Relaxed structures: Sc2InN3

One point defect at a time was put into Sc2InN3: N vacancy (site 4 of 4); Sc vacancy (site 2 of 3); Sc-on-In antisite. The perfect cell has 48 atoms. Its lattice was held, and the atoms relaxed.

Sc2InN3 (Pmmm), relaxed in r2SCAN+D3(BJ)-ATM:
{"group": "Pmmm", "cell": {"a": 3.213, "b": 4.559, "c": 9.609}, "sites": [["In", "2t", 0.5, 0.5, 0.1696], ["N", "1d", 0.5, 0, 0.5], ["N", "1e", 0, 0.5, 0], ["N", "2r", 0, 0.5, 0.3414], ["N", "2s", 0.5, 0, 0.1671], ["Sc", "1a", 0, 0, 0], ["Sc", "1h", 0.5, 0.5, 0.5], ["Sc", "2q", 0, 0, 0.3347]]}

A neutral N vacancy (site 4 of 4) in Sc2InN3 (Pmmm), 48-atom cell, relaxed in r2SCAN:
{"group": "Fmmm", "cell": {"a": 9.141, "b": 12.885, "c": 19.26}, "sites": [["In", "16j", 0.25, 0.25, 0.1655], ["In", "16n", 0.2488, 0, 0.165], ["N", "4b", 0, 0, 0.5], ["N", "8h", 0, 0.2492, 0], ["N", "8i", 0, 0, 0.1658], ["N", "8i", 0, 0, 0.3331], ["N", "16k", 0.25, 0.1254, 0.25], ["N", "16m", 0, 0.25, 0.1661], ["N", "32p", 0.249, 0.1243, 0.0791], ["Sc", "8e", 0.25, 0.25, 0], ["Sc", "8g", 0.2412, 0, 0.5], ["Sc", "16m", 0, 0.1239, 0.251], ["Sc", "16m", 0, 0.1249, 0.417], ["Sc", "16m", 0, 0.131, 0.0862]]}

A neutral N vacancy (site 4 of 4) in Sc2InN3 (Pmmm), 48-atom cell, relaxed in PBEsol:
{"group": "Fmmm", "cell": {"a": 9.1, "b": 12.821, "c": 19.157}, "sites": [["In", "16j", 0.25, 0.25, 0.1652], ["In", "16n", 0.2488, 0, 0.1648], ["N", "4b", 0, 0, 0.5], ["N", "8h", 0, 0.2492, 0], ["N", "8i", 0, 0, 0.1658], ["N", "8i", 0, 0, 0.333], ["N", "16k", 0.25, 0.1254, 0.25], ["N", "16m", 0, 0.2499, 0.1661], ["N", "32p", 0.2489, 0.1243, 0.0785], ["Sc", "8e", 0.25, 0.25, 0], ["Sc", "8g", 0.2411, 0, 0.5], ["Sc", "16m", 0, 0.1239, 0.251], ["Sc", "16m", 0, 0.1248, 0.4171], ["Sc", "16m", 0, 0.1311, 0.0862]]}

A neutral N vacancy (site 4 of 4) in Sc2InN3 (Pmmm), 48-atom cell, relaxed in r2SCAN+D3(BJ)-ATM:
{"group": "Fmmm", "cell": {"a": 9.119, "b": 12.854, "c": 19.219}, "sites": [["In", "16j", 0.25, 0.25, 0.1655], ["In", "16n", 0.2489, 0, 0.165], ["N", "4b", 0, 0, 0.5], ["N", "8h", 0, 0.2492, 0], ["N", "8i", 0, 0, 0.1658], ["N", "8i", 0, 0, 0.3331], ["N", "16k", 0.25, 0.1254, 0.25], ["N", "16m", 0, 0.25, 0.1662], ["N", "32p", 0.2489, 0.1243, 0.0791], ["Sc", "8e", 0.25, 0.25, 0], ["Sc", "8g", 0.2414, 0, 0.5], ["Sc", "16m", 0, 0.124, 0.251], ["Sc", "16m", 0, 0.1249, 0.417], ["Sc", "16m", 0, 0.1308, 0.0862]]}

A neutral Sc vacancy (site 2 of 3) in Sc2InN3 (Pmmm), 48-atom cell, spin-polarized, relaxed in r2SCAN:
{"group": "Fmmm", "cell": {"a": 9.141, "b": 12.885, "c": 19.26}, "sites": [["In", "32p", 0.2455, 0.1237, 0.0838], ["N", "8e", 0.25, 0.25, 0], ["N", "8g", 0.2342, 0, 0.5], ["N", "16j", 0.25, 0.25, 0.1714], ["N", "16m", 0, 0.1238, 0.2506], ["N", "16m", 0, 0.1243, 0.416], ["N", "16m", 0, 0.1346, 0.0894], ["N", "16n", 0.2488, 0, 0.17], ["Sc", "4b", 0, 0, 0.5], ["Sc", "8h", 0, 0.2434, 0], ["Sc", "8i", 0, 0, 0.1627], ["Sc", "8i", 0, 0, 0.3324], ["Sc", "16k", 0.25, 0.1251, 0.25], ["Sc", "16m", 0, 0.2477, 0.3324]]}

A neutral Sc vacancy (site 2 of 3) in Sc2InN3 (Pmmm), 48-atom cell, spin-polarized, relaxed in PBEsol:
{"group": "Fmmm", "cell": {"a": 9.1, "b": 12.821, "c": 19.157}, "sites": [["In", "32p", 0.2452, 0.1234, 0.4162], ["N", "8e", 0.25, 0.25, 0], ["N", "8g", 0.2344, 0, 0], ["N", "16j", 0.25, 0.25, 0.172], ["N", "16m", 0, 0.1237, 0.2494], ["N", "16m", 0, 0.1245, 0.0841], ["N", "16m", 0, 0.1348, 0.4103], ["N", "16n", 0.2488, 0, 0.3292], ["Sc", "4a", 0, 0, 0], ["Sc", "8h", 0, 0.2434, 0.5], ["Sc", "8i", 0, 0, 0.1678], ["Sc", "8i", 0, 0, 0.3371], ["Sc", "16k", 0.25, 0.1251, 0.25], ["Sc", "16m", 0, 0.2475, 0.1677]]}

A neutral Sc vacancy (site 2 of 3) in Sc2InN3 (Pmmm), 48-atom cell, spin-polarized, relaxed in r2SCAN+D3(BJ)-ATM:
{"group": "Fmmm", "cell": {"a": 9.119, "b": 12.854, "c": 19.219}, "sites": [["In", "32p", 0.2454, 0.1237, 0.0838], ["N", "8e", 0.25, 0.25, 0], ["N", "8g", 0.2345, 0, 0.5], ["N", "16j", 0.25, 0.25, 0.1714], ["N", "16m", 0, 0.1238, 0.2505], ["N", "16m", 0, 0.1244, 0.416], ["N", "16m", 0, 0.1344, 0.0893], ["N", "16n", 0.2489, 0, 0.17], ["Sc", "4b", 0, 0, 0.5], ["Sc", "8h", 0, 0.2433, 0], ["Sc", "8i", 0, 0, 0.1627], ["Sc", "8i", 0, 0, 0.3324], ["Sc", "16k", 0.25, 0.1251, 0.25], ["Sc", "16m", 0, 0.2477, 0.3324]]}

A neutral Sc-on-In antisite in Sc2InN3 (Pmmm), 48-atom cell, relaxed in r2SCAN:
{"group": "Fmm2", "cell": {"a": 9.141, "b": 12.885, "c": 19.26}, "sites": [["In", "4a", 0, 0, 0.4596], ["In", "4a", 0, 0, 0.7901], ["In", "4a", 0, 0, 0.96], ["In", "8c", 0, 0.2487, 0.2898], ["In", "8c", 0, 0.2492, 0.4591], ["N", "8b", 0.25, 0.25, 0.1253], ["N", "8b", 0.25, 0.25, 0.2915], ["N", "8b", 0.25, 0.25, 0.4582], ["N", "8c", 0, 0.1218, 0.2056], ["N", "8c", 0, 0.123, 0.3738], ["N", "8c", 0, 0.1247, 0.8745], ["N", "8c", 0, 0.1248, 0.7046], ["N", "8c", 0, 0.1252, 0.5456], ["N", "8c", 0, 0.1255, 0.0458], ["N", "8d", 0.2425, 0, 0.2915], ["N", "8d", 0.2495, 0, 0.6247], ["N", "8d", 0.2498, 0, 0.9587], ["Sc", "4a", 0, 0, 0.1256], ["Sc", "4a", 0, 0, 0.2917], ["Sc", "4a", 0, 0, 0.625], ["Sc", "8c", 0, 0.2499, 0.125], ["Sc", "16e", 0.2493, 0.1248, 0.2078], ["Sc", "16e", 0.2497, 0.1248, 0.0424], ["Sc", "16e", 0.2499, 0.125, 0.3749]]}

A neutral Sc-on-In antisite in Sc2InN3 (Pmmm), 48-atom cell, relaxed in PBEsol:
{"group": "Fmm2", "cell": {"a": 9.1, "b": 12.821, "c": 19.157}, "sites": [["In", "4a", 0, 0, 0.4599], ["In", "4a", 0, 0, 0.7898], ["In", "4a", 0, 0, 0.9603], ["In", "8c", 0, 0.2484, 0.2895], ["In", "8c", 0, 0.2491, 0.4593], ["N", "8b", 0.25, 0.25, 0.1254], ["N", "8b", 0.25, 0.25, 0.2914], ["N", "8b", 0.25, 0.25, 0.4582], ["N", "8c", 0, 0.1213, 0.2052], ["N", "8c", 0, 0.1227, 0.3736], ["N", "8c", 0, 0.1246, 0.8744], ["N", "8c", 0, 0.1247, 0.7041], ["N", "8c", 0, 0.1253, 0.5462], ["N", "8c", 0, 0.1255, 0.0464], ["N", "8d", 0.2415, 0, 0.2914], ["N", "8d", 0.2495, 0, 0.6246], ["N", "8d", 0.2499, 0, 0.9587], ["Sc", "4a", 0, 0, 0.1256], ["Sc", "4a", 0, 0, 0.2917], ["Sc", "4a", 0, 0, 0.625], ["Sc", "8c", 0, 0.2498, 0.1251], ["Sc", "16e", 0.2491, 0.1247, 0.2078], ["Sc", "16e", 0.2497, 0.1248, 0.0425], ["Sc", "16e", 0.2498, 0.125, 0.3749]]}

A neutral Sc-on-In antisite in Sc2InN3 (Pmmm), 48-atom cell, relaxed in r2SCAN+D3(BJ)-ATM:
{"group": "Fmm2", "cell": {"a": 9.119, "b": 12.854, "c": 19.219}, "sites": [["In", "4a", 0, 0, 0.4596], ["In", "4a", 0, 0, 0.7901], ["In", "4a", 0, 0, 0.96], ["In", "8c", 0, 0.2486, 0.2898], ["In", "8c", 0, 0.2492, 0.4592], ["N", "8b", 0.25, 0.25, 0.1253], ["N", "8b", 0.25, 0.25, 0.2915], ["N", "8b", 0.25, 0.25, 0.4583], ["N", "8c", 0, 0.1218, 0.2056], ["N", "8c", 0, 0.123, 0.3738], ["N", "8c", 0, 0.1247, 0.8745], ["N", "8c", 0, 0.1248, 0.7046], ["N", "8c", 0, 0.1252, 0.5456], ["N", "8c", 0, 0.1255, 0.0458], ["N", "8d", 0.2425, 0, 0.2915], ["N", "8d", 0.2495, 0, 0.6247], ["N", "8d", 0.2498, 0, 0.9587], ["Sc", "4a", 0, 0, 0.1256], ["Sc", "4a", 0, 0, 0.2917], ["Sc", "4a", 0, 0, 0.625], ["Sc", "8c", 0, 0.2499, 0.125], ["Sc", "16e", 0.2493, 0.1248, 0.2078], ["Sc", "16e", 0.2498, 0.1249, 0.0424], ["Sc", "16e", 0.2499, 0.125, 0.3749]]}
